Relaxed structures: Au2AsPSe8

In Au2AsPSe8, every Au atom was replaced by Sc or In. Each began in the structure of Au2AsPSe8, and the atoms and the lattice relaxed within its symmetry.

Au2AsPSe8 (P1), relaxed in rVV10 (our DFT code):
12
Lattice="5.9712 -0.1297 -0.5815 1.2263 7.2936 -0.0764 -0.3327 1.4217 7.9977" pbc="T T T"
Au 5.956 -0.097 -0.563
Se 3.975 0.48 0.929
Se 1.073 2.093 1.08
Se 4.054 4.282 1.19
P 5.123 2.333 1.613
Se 1.64 6.003 3.359
Au 3.444 4.248 3.658
Se 5.28 2.488 3.841
As 1.723 6.247 5.723
Se 2.892 4.185 6.133
Se 5.661 6.612 6.328
Se 2.906 8.218 6.496

Au2AsPSe8 (P1), relaxed in vdW-DF-cx (SIESTA):
12
Lattice="5.9649 -0.123 -0.6307 1.231 7.2797 -0.1017 -0.4074 1.4026 7.8926" pbc="T T T"
Au 5.951 -0.091 -0.613
Se 3.963 0.484 0.895
Se 1.08 2.117 1.048
Se 4.033 4.299 1.098
P 5.124 2.355 1.553
Se 1.546 5.937 3.226
Au 3.405 4.234 3.569
Se 5.299 2.522 3.789
As 1.642 6.198 5.601
Se 2.844 4.143 6.047
Se 5.571 6.569 6.182
Se 2.845 8.184 6.356

Sc2AsPSe8 (P1), relaxed in r2SCAN+D3(BJ) (our DFT code):
12
Lattice="6.2512 -0.6822 -0.6551 0.564 7.7728 -0.778 -0.7728 0.8385 6.2147" pbc="T T T"
Se 4.568 3.364 0.353
Se 4.173 -0.096 0.841
Se 1.44 5.798 1.008
P 5.296 1.661 1.538
Se 1.167 1.908 1.621
Sc 2.991 3.961 2.37
Se 4.737 6.012 3.236
As 0.718 6.267 3.216
Se 4.679 2.14 3.636
Se 1.921 8.088 4.027
Se 1.562 4.506 4.483
Sc 5.458 0.158 5.53

Sc2AsPSe8 (P1), relaxed in vdW-DF-cx (SIESTA):
12
Lattice="6.2868 -0.6848 -0.6936 0.5628 7.7025 -0.7634 -0.8115 0.8482 6.2435" pbc="T T T"
Se 4.594 3.4 0.31
Se 4.169 -0.149 0.819
Se 1.487 5.7 0.91
P 5.34 1.647 1.537
Se 1.225 1.838 1.65
Sc 2.985 3.956 2.381
As 0.624 6.198 3.189
Se 4.609 6.031 3.284
Se 4.714 2.196 3.683
Se 1.915 8.062 4.053
Se 1.555 4.402 4.541
Sc 6.031 7.846 4.755

In2AsPSe8 (P1), relaxed in r2SCAN+D3(BJ) (our DFT code):
12
Lattice="6.3877 -0.6971 0.5369 0.6412 8.2967 -0.7272 0.8874 0.7382 6.3405" pbc="T T T"
Se 5.611 3.482 1.391
Se 2.467 6.237 1.482
Se 1.777 1.755 1.734
Se 4.792 -0.006 2.276
In 3.203 3.874 2.296
P 6.092 1.742 2.675
As 2.149 6.597 3.782
Se 3.194 8.53 4.585
Se 5.8 2.435 4.763
Se 3.02 4.675 4.793
Se 6.256 6.25 4.763
In 6.454 0.327 6.164

In2AsPSe8 (P1), relaxed in vdW-DF-cx (SIESTA):
12
Lattice="6.4663 -0.7353 0.6956 0.5461 8.0979 -0.5819 1.0513 0.8157 6.4324" pbc="T T T"
Se 5.749 3.419 1.46
Se 2.46 6.172 1.588
Se 1.846 1.623 1.859
In 3.299 3.792 2.374
Se 4.778 -0.06 2.522
P 6.201 1.69 2.884
As 2.198 6.481 3.992
Se 3.249 8.463 4.92
Se 5.979 2.512 5.006
Se 3.2 4.49 4.951
Se 6.29 6.102 5.114
In 6.619 0.377 6.461

Sc2AsPSe8 (P1), held on the lattice of Au2AsPSe8, relaxed in rVV10 (our DFT code):
12
Lattice="5.9697 -0.1289 -0.5815 1.2271 7.2938 -0.0756 -0.3322 1.4225 7.9999" pbc="T T T"
Se 4.145 0.762 0.12
Sc 1.934 7.203 0.425
P 4.88 2.225 1.728
Se 1.12 2.29 1.779
Se 4.091 4.329 1.778
Se 1.517 5.914 3.027
Se 4.289 1.427 3.728
Sc 2.596 3.459 3.839
As 2.027 6.663 5.391
Se 1.616 1.659 5.938
Se 3.258 4.717 6.099
Se 6.282 6.583 6.532

Sc2AsPSe8 (P1), held on the lattice of Au2AsPSe8, relaxed in r2SCAN+D3(BJ) (our DFT code):
12
Lattice="5.9809 -0.0785 -0.5071 1.2855 7.288 -0.1205 -0.2257 1.3513 7.9687" pbc="T T T"
Se 4.224 0.776 0.218
Sc 1.999 7.233 0.32
Se 4.143 4.274 1.702
Se 1.128 2.248 1.817
P 4.923 2.227 1.774
Se 1.438 5.924 3.191
Se 4.344 1.511 3.757
Sc 2.652 3.513 3.768
As 2.156 6.585 5.378
Se 1.735 1.487 5.939
Se 3.469 4.755 5.938
Se 6.511 6.551 6.574

Sc2AsPSe8 (P1), held on the lattice of Au2AsPSe8, relaxed in vdW-DF-cx (SIESTA):
12
Lattice="5.9551 -0.1205 -0.6197 1.2337 7.2732 -0.0831 -0.3888 1.4186 7.9172" pbc="T T T"
Se 4.138 0.742 0.072
Sc 1.966 7.187 0.397
P 4.857 2.231 1.681
Se 4.065 4.35 1.744
Se 1.122 2.272 1.757
Se 1.503 5.882 2.917
Se 4.239 1.431 3.684
Sc 2.567 3.465 3.772
As 1.974 6.647 5.308
Se 1.52 1.696 5.842
Se 3.207 4.681 6.035
Se 6.243 6.557 6.471
